Relaxed structures: AuSn

One point defect at a time was put into strained AuSn: Sn vacancy; Au-on-Sn antisite; Au vacancy. The perfect cell has 32 atoms. Its lattice was held, and the atoms relaxed.

AuSn (Cmcm), under -1.5% of biaxial strain in the (11-20) plane, relaxed in PBEsol:
{"group": "Cmcm", "cell": {"a": 4.412, "b": 7.397, "c": 5.451}, "sites": [["Au", "4a", 0, 0, 0], ["Sn", "4c", 0, 0.3382, 0.25]]}

A neutral Sn vacancy in AuSn (Cmcm), under -1.5% of biaxial strain in the (11-20) plane, 32-atom cell, relaxed in PBEsol:
{"group": "Fmm2", "cell": {"a": 10.903, "b": 17.649, "c": 14.795}, "sites": [["Au", "8d", 0.1241, 0, 0.2407], ["Au", "8d", 0.1261, 0, 0.7537], ["Au", "16e", 0.1228, 0.1261, 0.4974], ["Au", "16e", 0.1255, 0.2434, 0.7519], ["Au", "16e", 0.1262, 0.1244, 0.003], ["Sn", "4a", 0, 0, 0.9218], ["Sn", "8b", 0.25, 0.25, 0.0831], ["Sn", "8c", 0, 0.1218, 0.6662], ["Sn", "8c", 0, 0.1283, 0.1728], ["Sn", "8c", 0, 0.2481, 0.9196], ["Sn", "8d", 0.2369, 0, 0.5767], ["Sn", "16e", 0.2399, 0.123, 0.3311]]}

A neutral Au-on-Sn antisite in AuSn (Cmcm), under -1.5% of biaxial strain in the (11-20) plane, 32-atom cell, relaxed in PBEsol:
{"group": "Fmm2", "cell": {"a": 10.903, "b": 17.649, "c": 14.795}, "sites": [["Au", "4a", 0, 0, 0.4183], ["Au", "8d", 0.1248, 0, 0.2497], ["Au", "8d", 0.1249, 0, 0.7504], ["Au", "16e", 0.1245, 0.1241, 0.4982], ["Au", "16e", 0.125, 0.1254, 0.0014], ["Au", "16e", 0.1252, 0.2482, 0.7504], ["Sn", "4a", 0, 0, 0.92], ["Sn", "8b", 0.25, 0.25, 0.0806], ["Sn", "8c", 0, 0.1244, 0.6673], ["Sn", "8c", 0, 0.1251, 0.1713], ["Sn", "8c", 0, 0.2498, 0.4192], ["Sn", "8d", 0.2463, 0, 0.5801], ["Sn", "16e", 0.2464, 0.1242, 0.3311]]}

A neutral Au vacancy in AuSn (Cmcm), under -1.5% of biaxial strain in the (11-20) plane, 32-atom cell, relaxed in PBEsol:
{"group": "C2/m", "cell": {"a": 10.903, "b": 17.649, "c": 9.189, "beta": 126.39}, "sites": [["Au", "2b", 0, 0.5, 0], ["Au", "4e", 0.25, 0.25, 0], ["Au", "4g", 0, 0.2511, 0], ["Au", "4h", 0, 0.1215, 0.5], ["Au", "4h", 0, 0.3729, 0.5], ["Au", "4i", 0.2354, 0, 0.0007], ["Au", "8j", 0.2494, 0.1235, 0.4983], ["Sn", "4i", 0.0352, 0.5, 0.3322], ["Sn", "4i", 0.0431, 0, 0.326], ["Sn", "8j", 0.044, 0.2502, 0.3395], ["Sn", "8j", 0.1946, 0.1208, 0.1547], ["Sn", "8j", 0.2062, 0.3768, 0.161]]}
